Relaxed structures: NaBiTi2O6

The amount of Nb in NaBiTi2O6 was varied, by putting it in place of one Ti atom (6-fold site) in cells of 40 and 20 atoms. In each cell the atoms and the lattice relaxed.

NaBiTi2O6 (R3), relaxed in PBEsol:
{"group": "R3", "cell": {"a": 5.446, "c": 13.569}, "sites": [["Bi", "3a", 0, 0, 0.2156], ["Na", "3a", 0, 0, 0.7268], ["O", "9b", 0.0014, 0.5634, 0.2507], ["O", "9b", 0.0109, 0.4457, 0.756], ["Ti", "3a", 0, 0, 0.4877], ["Ti", "3a", 0, 0, 0.9839]]}

Nb substituting for Ti (6-fold site) in NaBiTi2O6 (R3), 12.5% Nb, spin-polarized, relaxed in PBEsol:
{"group": "R3", "cell": {"a": 10.933, "c": 13.548}, "sites": [["Bi", "3a", 0, 0, 0.7831], ["Bi", "9b", 0.0109, 0.5053, 0.7838], ["Na", "3a", 0, 0, 0.2672], ["Na", "9b", 0.1667, 0.3353, 0.6044], ["Nb", "3a", 0, 0, 0.5059], ["O", "9b", 0.0003, 0.2186, 0.7511], ["O", "9b", 0.0008, 0.7184, 0.7509], ["O", "9b", 0.0054, 0.2816, 0.2453], ["O", "9b", 0.0062, 0.7841, 0.2446], ["O", "9b", 0.0508, 0.8897, 0.9125], ["O", "9b", 0.0513, 0.1672, 0.4181], ["O", "9b", 0.1665, 0.0523, 0.0836], ["O", "9b", 0.1724, 0.1168, 0.582], ["Ti", "3a", 0, 0, 0.0116], ["Ti", "9b", 0.0024, 0.5011, 0.5096], ["Ti", "9b", 0.1668, 0.8312, 0.3459]]}

Nb substituting for Ti (6-fold site) in NaBiTi2O6 (R3), 25% Nb, spin-polarized, relaxed in PBEsol:
20
Lattice="2.7453 4.755 0 2.7453 -4.755 0 -2.7453 1.585 -9.0111" pbc="T T T"
Ti 2.745 1.585 -8.94
O 0.376 -1.589 -7.861
O -1.564 0.469 -7.861
O 1.188 1.12 -7.861
Bi 0 3.17 -7.485
Nb 0 0 -6.668
O 1.606 -0.524 -5.663
O -0.35 1.653 -5.663
O 1.489 3.626 -5.663
Na 2.745 1.585 -5.314
Ti 2.745 -1.585 -4.314
O 1.194 -2.063 -3.342
O 3.107 -0.003 -3.342
O 1.189 2.065 -3.342
Bi 0 0 -2.929
Ti 2.745 1.585 -2.149
O 1.495 0.485 -1.157
O 4.323 1.052 -1.157
O 2.418 3.217 -1.157
Na 2.745 -1.585 -0.967
